Relaxed structures: LiRhAl2

Biaxial strain was applied to LiRhAl2 in the (001) plane. Positive strain is tensile. The atoms and the rest of the lattice relaxed, so that the only stress is the imposed one.

LiRhAl2 (Fm-3m), -1% biaxial strain in the (001) plane, relaxed in PBEsol (VASP):
{"group": "I4/mmm", "cell": {"a": 4.188, "c": 6.066}, "sites": [["Al", "4d", 0, 0.5, 0.25], ["Li", "2a", 0, 0, 0], ["Rh", "2b", 0, 0, 0.5]]}

LiRhAl2 (Fm-3m), +1% biaxial strain in the (001) plane, relaxed in PBEsol (VASP):
{"group": "I4/mmm", "cell": {"a": 4.273, "c": 5.906}, "sites": [["Al", "4d", 0, 0.5, 0.25], ["Li", "2a", 0, 0, 0], ["Rh", "2b", 0, 0, 0.5]]}

LiRhAl2 (Fm-3m), +2% biaxial strain in the (001) plane, relaxed in PBEsol (VASP):
{"group": "I4/mmm", "cell": {"a": 4.315, "c": 5.837}, "sites": [["Al", "4d", 0, 0.5, 0.25], ["Li", "2a", 0, 0, 0], ["Rh", "2b", 0, 0, 0.5]]}

LiRhAl2 (Fm-3m), +2% biaxial strain in the (001) plane, relaxed in PBE (GPAW):
{"group": "I4/mmm", "cell": {"a": 4.364, "c": 5.898}, "sites": [["Al", "4d", 0, 0.5, 0.25], ["Li", "2a", 0, 0, 0], ["Rh", "2b", 0, 0, 0.5]]}

LiRhAl2 (Fm-3m), +2% biaxial strain in the (001) plane, relaxed in r2SCAN (GPAW):
{"group": "I4/mmm", "cell": {"a": 4.335, "c": 5.861}, "sites": [["Al", "4d", 0, 0.5, 0.25], ["Li", "2a", 0, 0, 0], ["Rh", "2b", 0, 0, 0.5]]}

LiRhAl2 (Fm-3m), +2% biaxial strain in the (001) plane, other dimensions held, relaxed in PBEsol (VASP):
{"group": "I4/mmm", "cell": {"a": 4.315, "c": 5.983}, "sites": [["Al", "4d", 0, 0.5, 0.25], ["Li", "2a", 0, 0, 0], ["Rh", "2b", 0, 0, 0.5]]}
